Relaxed structures: FeCoNi4

In FeCoNi4, a fraction x of the Ni atoms was replaced by Au. Every composition used one cell of 12 atoms with 8 of these sites, and the atoms and the lattice relaxed.

FeCoNi4 (Pm), spin-polarized, relaxed in PBEsol:
{"group": "Pm", "cell": {"a": 3.467, "b": 3.518, "c": 5.459, "beta": 108.5}, "sites": [["Co", "1a", 0.0018, 0, 0.0035], ["Fe", "1a", 0.6645, 0, 0.329], ["Ni", "1a", 0.3329, 0, 0.6657], ["Ni", "1b", 0.1666, 0.5, 0.3332], ["Ni", "1b", 0.4998, 0.5, 0.9997], ["Ni", "1b", 0.8344, 0.5, 0.6689]]}

FeCoNi4 (started in Pm), spin-polarized, relaxed in r2SCAN:
{"group": "Amm2", "cell": {"a": 3.56, "b": 3.492, "c": 10.403}, "sites": [["Co", "2a", 0, 0, 0.0011], ["Fe", "2a", 0, 0, 0.6649], ["Ni", "2a", 0, 0, 0.3337], ["Ni", "2b", 0.5, 0, 0.1673], ["Ni", "2b", 0.5, 0, 0.4987], ["Ni", "2b", 0.5, 0, 0.8342]]}

Fe2Co2Ni5Au3 (Cm), spin-polarized, relaxed in r2SCAN:
{"group": "Cm", "cell": {"a": 7.403, "b": 7.486, "c": 5.792, "beta": 108.61}, "sites": [["Au", "2a", 0.4961, 0, 0.9853], ["Au", "4b", 0.0854, 0.2435, 0.3399], ["Co", "4b", 0.244, 0.2498, 0.9764], ["Fe", "4b", 0.4202, 0.267, 0.6818], ["Ni", "2a", 0.16, 0, 0.6741], ["Ni", "2a", 0.1758, 0.5, 0.6716], ["Ni", "2a", 0.3342, 0.5, 0.3352], ["Ni", "2a", 0.3362, 0, 0.343], ["Ni", "2a", 0.4982, 0.5, 0.9948]]}

Fe2Co2Ni3Au5 (Cm), spin-polarized, relaxed in r2SCAN:
{"group": "Cm", "cell": {"a": 7.516, "b": 7.847, "c": 5.998, "beta": 108.17}, "sites": [["Au", "2a", 0.0076, 0.5, 0.9973], ["Au", "2a", 0.1654, 0, 0.662], ["Au", "2a", 0.4952, 0.5, 0.0083], ["Au", "4b", 0.084, 0.2585, 0.3392], ["Co", "4b", 0.2435, 0.254, 0.9734], ["Fe", "4b", 0.4179, 0.2519, 0.6747], ["Ni", "2a", 0.1693, 0.5, 0.668], ["Ni", "2a", 0.3329, 0.5, 0.3484], ["Ni", "2a", 0.3387, 0, 0.3414]]}

FeCoNiAu3 (Pm), spin-polarized, relaxed in PBEsol:
{"group": "Pm", "cell": {"a": 3.527, "b": 4.024, "c": 6.184, "beta": 106.54}, "sites": [["Au", "1a", 0.3335, 0, 0.667], ["Au", "1b", 0.172, 0.5, 0.344], ["Au", "1b", 0.4947, 0.5, 0.9893], ["Co", "1a", 0.0138, 0, 0.0276], ["Fe", "1a", 0.6523, 0, 0.3046], ["Ni", "1b", 0.8337, 0.5, 0.6675]]}

FeCoNiAu3 (Pm), spin-polarized, relaxed in r2SCAN:
{"group": "Pm", "cell": {"a": 3.532, "b": 4.07, "c": 6.297, "beta": 106.27}, "sites": [["Au", "1a", 0.3331, 0, 0.6663], ["Au", "1b", 0.1721, 0.5, 0.3442], ["Au", "1b", 0.4942, 0.5, 0.9882], ["Co", "1a", 0.013, 0, 0.026], ["Fe", "1a", 0.6539, 0, 0.3078], ["Ni", "1b", 0.8337, 0.5, 0.6675]]}

FeCoAu4 (Pm), spin-polarized, relaxed in PBEsol:
{"group": "Pm", "cell": {"a": 3.785, "b": 4.055, "c": 6.267, "beta": 107.56}, "sites": [["Au", "1a", 0.3335, 0, 0.6672], ["Au", "1b", 0.1648, 0.5, 0.3297], ["Au", "1b", 0.5015, 0.5, 0.0028], ["Au", "1b", 0.8335, 0.5, 0.667], ["Co", "1a", 0.019, 0, 0.0379], ["Fe", "1a", 0.6477, 0, 0.2954]]}
